Relaxed structures: MgGeN2

Biaxial strain was applied to MgGeN2 in the (10-10) plane. Positive strain is tensile. Indices refer to the conventional cell of the ordered crystal (R3m). The atoms and the rest of the lattice relaxed, so that the only stress is the imposed one.

MgGeN2 (R3m), +1% biaxial strain in the (10-10) plane, relaxed in r2SCAN (VASP):
{"group": "Cm", "cell": {"a": 5.506, "b": 3.231, "c": 5.726, "beta": 108.25}, "sites": [["Ge", "2a", 0.0078, 0.5, 0.5261], ["Mg", "2a", 0.4971, 0.5, 0.9876], ["N", "2a", 0.1164, 0.5, 0.85], ["N", "2a", 0.1287, 0, 0.3863]]}

MgGeN2 (R3m), +1% biaxial strain in the (10-10) plane, relaxed in PBEsol (Quantum ESPRESSO):
{"group": "Cm", "cell": {"a": 5.506, "b": 3.232, "c": 5.745, "beta": 108.17}, "sites": [["Ge", "2a", 0.0078, 0.5, 0.5262], ["Mg", "2a", 0.4973, 0.5, 0.9881], ["N", "2a", 0.1162, 0.5, 0.8494], ["N", "2a", 0.1287, 0, 0.3863]]}

MgGeN2 (R3m), +2% biaxial strain in the (10-10) plane, relaxed in r2SCAN (VASP):
{"group": "Cm", "cell": {"a": 5.473, "b": 3.263, "c": 5.761, "beta": 107.6}, "sites": [["Ge", "2a", 0.4926, 0, 0.4728], ["Mg", "2a", 0.002, 0, 0.0131], ["N", "2a", 0.371, 0.5, 0.6128], ["N", "2a", 0.3843, 0, 0.1512]]}

MgGeN2 (R3m), +2% biaxial strain in the (10-10) plane, relaxed in PBEsol (Quantum ESPRESSO):
{"group": "Cm", "cell": {"a": 5.472, "b": 3.264, "c": 5.779, "beta": 107.47}, "sites": [["Ge", "2a", 0.4927, 0, 0.4728], ["Mg", "2a", 0.0018, 0, 0.0126], ["N", "2a", 0.3711, 0.5, 0.6128], ["N", "2a", 0.3845, 0, 0.1518]]}

MgGeN2 (R3m), +3% biaxial strain in the (10-10) plane, relaxed in r2SCAN (VASP):
{"group": "Cm", "cell": {"a": 5.443, "b": 3.295, "c": 5.796, "beta": 106.96}, "sites": [["Ge", "2a", 0.007, 0.5, 0.5282], ["Mg", "2a", 0.4987, 0.5, 0.9859], ["N", "2a", 0.1149, 0.5, 0.8476], ["N", "2a", 0.1295, 0, 0.3883]]}

MgGeN2 (R3m), +3% biaxial strain in the (10-10) plane, relaxed in PBEsol (Quantum ESPRESSO):
{"group": "Cm", "cell": {"a": 5.439, "b": 3.296, "c": 5.813, "beta": 106.78}, "sites": [["Ge", "2a", 0.4932, 0, 0.4718], ["Mg", "2a", 0.0009, 0, 0.0135], ["N", "2a", 0.3707, 0.5, 0.6117], ["N", "2a", 0.3852, 0, 0.153]]}

MgGeN2 (R3m), +3% biaxial strain in the (10-10) plane, other dimensions held, relaxed in r2SCAN (VASP):
{"group": "Cm", "cell": {"a": 5.541, "b": 3.295, "c": 5.845, "beta": 108.42}, "sites": [["Ge", "2a", 0.0071, 0.5, 0.5281], ["Mg", "2a", 0.4987, 0.5, 0.9848], ["N", "2a", 0.1159, 0.5, 0.8482], ["N", "2a", 0.1282, 0, 0.3889]]}

MgGeN2 (R3m), +3% biaxial strain in the (10-10) plane, other dimensions held, relaxed in PBEsol (Quantum ESPRESSO):
{"group": "Cm", "cell": {"a": 5.542, "b": 3.296, "c": 5.865, "beta": 108.36}, "sites": [["Ge", "2a", 0.007, 0.5, 0.5281], ["Mg", "2a", 0.4992, 0.5, 0.9853], ["N", "2a", 0.1158, 0.5, 0.8476], ["N", "2a", 0.128, 0, 0.3889]]}
